Relaxed structures: Ga3BAs4

One point defect at a time was put into Ga3BAs4: As-on-Ga antisite (site 2 of 3); Ga vacancy (site 3 of 3); As vacancy (site 1 of 4). The perfect cell has 32 atoms. Its lattice was held, and the atoms relaxed.

A neutral As-on-Ga antisite (site 2 of 3) in Ga3BAs4 (P1), 32-atom cell, relaxed in r2SCAN:
32
Lattice="6.3831 -5.7639 0.0223 5.2451 1.921 6.6288 -7.5215 -1.9221 6.5855" pbc="T T T"
B -0.011 -0.014 0.035
Ga 2.857 -1.922 1.608
As 5.3 -5.763 1.886
Ga 5.911 -3.845 3.287
Ga -0.654 -1.951 3.292
As 1.772 -5.771 3.708
As 8.286 -3.858 3.722
As 1.729 -1.907 3.717
Ga -4.029 -1.903 5.047
As 2.388 -3.835 5.107
Ga 2.383 -0.013 5.055
As -1.66 -5.769 5.588
As 5.062 -3.848 5.582
As -1.654 -1.907 5.591
As 4.766 -0.017 5.587
B 5.297 -1.95 6.649
B 5.316 -5.73 6.657
B -1.228 -3.845 6.667
As -5.476 -1.931 6.974
As 7.33 -1.903 7.012
As 0.968 -0.006 7.005
As 0.782 -3.85 7.05
Ga 1.759 -5.767 8.147
Ga 8.129 -3.818 8.204
Ga 1.73 -1.941 8.183
As 4.182 -5.747 8.449
As 4.154 -1.949 8.45
As -2.257 -3.837 8.502
Ga 4.629 -3.833 9.931
Ga -1.694 -1.9 9.896
As 0.699 -1.906 10.34
Ga 1.218 -3.848 11.643

A neutral As-on-Ga antisite (site 2 of 3) in Ga3BAs4 (P1), 32-atom cell, relaxed in PBEsol:
32
Lattice="6.372 -5.7491 0.0214 5.2335 1.9141 6.612 -7.5083 -1.9162 6.5719" pbc="T T T"
B -0.015 -0.015 0.028
Ga 2.858 -1.924 1.598
As 5.294 -5.751 1.871
Ga 5.892 -3.836 3.274
Ga -0.657 -1.944 3.291
As 1.776 -5.761 3.7
As 8.266 -3.85 3.716
As 1.73 -1.898 3.707
As 2.387 -3.826 5.099
Ga -4.015 -1.9 5.05
Ga 2.383 -0.013 5.051
As -1.648 -5.755 5.589
As 5.014 -3.839 5.575
As -1.643 -1.905 5.594
As 4.763 -0.016 5.585
B 5.292 -5.728 6.637
B -1.22 -3.836 6.637
B 5.272 -1.933 6.627
As 0.785 -3.842 7.038
As -5.479 -1.93 6.962
As 7.298 -1.904 6.985
As 0.947 0.001 6.983
Ga 1.762 -5.761 8.128
Ga 8.115 -3.807 8.179
Ga 1.732 -1.927 8.158
As 4.182 -5.733 8.426
As 4.15 -1.939 8.421
As -2.241 -3.825 8.467
Ga 4.617 -3.819 9.913
Ga -1.691 -1.896 9.878
As 0.702 -1.899 10.315
Ga 1.221 -3.837 11.621

A neutral Ga vacancy (site 3 of 3) in Ga3BAs4 (P1), 32-atom cell, relaxed in r2SCAN:
31
Lattice="6.3831 -5.7639 0.0223 5.2451 1.921 6.6288 -7.5215 -1.9221 6.5855" pbc="T T T"
B 6.397 -5.737 0.068
Ga 2.86 -1.845 1.592
As 5.293 -5.755 1.888
Ga 5.895 -3.831 3.314
Ga -0.568 -1.929 3.304
As 1.831 -5.772 3.758
As 1.826 -1.951 3.783
Ga 2.372 0.086 4.96
Ga -4.029 -1.893 5.135
Ga 2.357 -3.89 5.151
As -1.648 -5.776 5.56
As 4.782 -3.847 5.598
As -1.613 -1.926 5.593
As 4.769 0.018 5.578
B -1.117 -3.876 6.663
B 5.254 -1.911 6.66
B -1.126 -0.008 6.667
As 7.317 -1.9 6.974
As 0.928 -0.008 6.964
As 0.913 -4.066 7.135
As -5.481 -1.722 7.099
Ga 8.112 -3.839 8.224
Ga 1.73 -1.995 8.181
As 4.014 -5.765 8.432
As -2.228 -3.827 8.477
As 4.17 -1.943 8.488
Ga 4.677 -3.928 9.897
Ga -1.688 -1.836 9.862
As 0.812 -5.765 10.031
As 0.697 -1.893 10.371
Ga 1.216 -3.911 11.565

A neutral Ga vacancy (site 3 of 3) in Ga3BAs4 (P1), 32-atom cell, relaxed in PBEsol:
31
Lattice="6.372 -5.7491 0.0214 5.2335 1.9141 6.612 -7.5083 -1.9162 6.5719" pbc="T T T"
B 6.386 -5.717 0.068
Ga 2.853 -1.834 1.578
As 5.287 -5.735 1.881
Ga 5.902 -3.819 3.314
Ga -0.565 -1.923 3.301
As 1.827 -5.766 3.759
As 1.833 -1.947 3.781
Ga 2.367 0.111 4.939
Ga 2.35 -3.884 5.162
Ga -4.019 -1.894 5.155
As -1.645 -5.761 5.56
As 4.782 -3.839 5.593
As -1.599 -1.931 5.597
As 4.766 0.03 5.578
B -1.114 -3.871 6.65
B 5.238 -1.907 6.639
B -1.135 -0.012 6.649
As 7.295 -1.896 6.945
As 0.913 -0.01 6.94
As -5.474 -1.665 7.124
As 0.908 -4.109 7.154
Ga 1.725 -1.998 8.147
Ga 8.094 -3.83 8.202
As 3.956 -5.747 8.384
As -2.221 -3.816 8.454
As 4.165 -1.943 8.46
Ga -1.696 -1.815 9.837
As 0.851 -5.751 9.919
Ga 4.66 -3.931 9.874
As 0.692 -1.883 10.343
Ga 1.207 -3.92 11.519

A neutral As vacancy (site 1 of 4) in Ga3BAs4 (P1), 32-atom cell, relaxed in r2SCAN (doubtful: the result may have an error that comes from the set-up or the analysis):
31
Lattice="6.3831 -5.7639 0.0223 5.2451 1.921 6.6288 -7.5215 -1.9221 6.5855" pbc="T T T"
Ga 2.965 -2.113 1.211
As 5.339 -5.74 1.9
Ga 5.911 -3.809 3.325
Ga -0.512 -1.9 3.287
As 1.88 -5.716 3.504
As 1.913 -1.987 3.483
As 8.257 -3.691 3.957
Ga 2.345 -3.846 4.947
Ga -4.007 -1.859 4.919
Ga 2.312 -0.075 4.935
As -1.634 -5.762 5.62
As 4.751 -3.821 5.592
As -1.608 -1.911 5.558
As 4.734 -0.059 5.608
B 4.751 -1.94 6.581
B -1.072 -7.622 6.704
B -1.069 -3.864 6.653
B -1.124 -0.024 6.673
As -5.402 -1.886 6.938
As 0.986 -3.842 6.963
As 0.945 -0.015 6.978
Ga 8.185 -3.624 7.865
Ga 1.727 -5.74 8.304
Ga 1.642 -1.946 8.315
As -2.173 -3.837 8.447
As 4.173 -5.796 8.525
As 4.109 -1.923 8.523
Ga 4.684 -3.866 9.939
Ga -1.649 -1.963 9.939
As 0.704 -2.065 10.555
Ga 1.102 -3.838 12.402

A neutral As vacancy (site 1 of 4) in Ga3BAs4 (P1), 32-atom cell, relaxed in PBEsol (doubtful: the result may have an error that comes from the set-up or the analysis):
31
Lattice="6.372 -5.7491 0.0214 5.2335 1.9141 6.612 -7.5083 -1.9162 6.5719" pbc="T T T"
Ga 2.948 -2.133 1.191
As 5.323 -5.73 1.886
Ga 5.904 -3.803 3.312
Ga -0.511 -1.894 3.293
As 1.875 -5.703 3.493
As 1.919 -1.982 3.467
As 8.25 -3.667 3.952
Ga 2.349 -3.835 4.941
Ga -4.001 -1.857 4.913
Ga 2.313 -0.073 4.926
As -1.633 -5.751 5.618
As 4.755 -3.815 5.586
As -1.603 -1.907 5.561
As 4.734 -0.05 5.604
B -1.075 -3.85 6.634
B 4.762 -1.934 6.57
B -1.086 -7.626 6.675
B -1.126 -0.018 6.65
As 0.974 -3.829 6.942
As -5.41 -1.89 6.923
As 0.936 -0.006 6.962
Ga 8.157 -3.591 7.842
Ga 1.721 -5.727 8.281
Ga 1.643 -1.937 8.294
As -2.178 -3.826 8.418
As 4.167 -5.78 8.493
As 4.107 -1.916 8.503
Ga 4.665 -3.857 9.922
Ga -1.647 -1.954 9.917
As 0.708 -2.077 10.537
Ga 1.092 -3.828 12.374
